Crystal record: La2Ag3CuAl4 (P-4m2)

The starting structure is a calculated one from the Alexandria database (agm004528292).

The geometry is from r2SCAN (our DFT code, 500 eV cutoff) under symmetry constraints. Values from PBEsol (our DFT code), the machine-learned potential PET-MAD-S 1.6 and the hybrid HSE06 (our DFT code) follow a separate relaxation.

Computing times, on virtual CPUs of a shared AMD EPYC server
Method | k-points | One run
r2SCAN (our DFT code) | 7×7×3 | 65 s on 1 CPU
r2SCAN (VASP) | 7×7×3 | not given
PBEsol (our DFT code) | 7×7×3 | 40 s on 1 CPU
rSCAN (GPAW) | 7×7×3 | not given
MVS (VASP) | 7×7×3 | not given
HSE06 (our DFT code) | 7×7×3 | 1.9 min on 4 CPUs
HSE12s (our DFT code) | 7×7×3 | 1.8 min on 4 CPUs
PET-MAD-S 1.6 | n/a | under 1 s on 1 CPU
One run is the wall time to compute the 10-atom cell from scratch, at fixed geometry with those k-points, plus any analysis of its bands, orbitals and charges, which differs between methods.

HSE06 tends to make a metal's bands too wide and its moments too large, so a GGA is often nearer to measurement. The density of states is a broadened average over interpolated bands, and can be 20% or more from the value at the Fermi level itself. The k-mesh alone can make changes of about 3% in the density of states, so its trend here is hardly resolved.

Property | r2SCAN | PBEsol | PET-MAD-S 1.6 | HSE06
Formation energy (eV/atom) | −0.372 | −0.362 | −0.391 | −0.382
Bulk modulus (GPa) | n/a | 87 | 79 | 79
Density of states within 0.4 eV of E_F (states/eV per atom) | 0.58 | 0.64 | n/a | 0.51
Shear modulus (GPa) | n/a | 29 | 32 | n/a

At 0 K, PBEsol finds no imaginary vibration at the zone centre.

The crystal is tetragonal (P-4m2). Its primitive cell in JSON:
{"lattice_angstrom": [[0.0, 4.4154, 0.0], [-4.4154, 0.0, 0.0], [0.0, 0.0, 10.6596]], "species": ["Al", "Al", "Al", "Al", "Cu", "Ag", "Ag", "Ag", "La", "La"], "fractional": [[0.5, 0.5, 0.5], [0.0, 0.0, 0.5], [0.5, 0.0, 0.8792], [0.0, 0.5, 0.1208], [0.0, 0.0, 0.0], [0.5, 0.5, 0.0], [0.5, 0.0, 0.635], [0.0, 0.5, 0.365], [0.5, 0.0, 0.2437], [0.0, 0.5, 0.7563]]}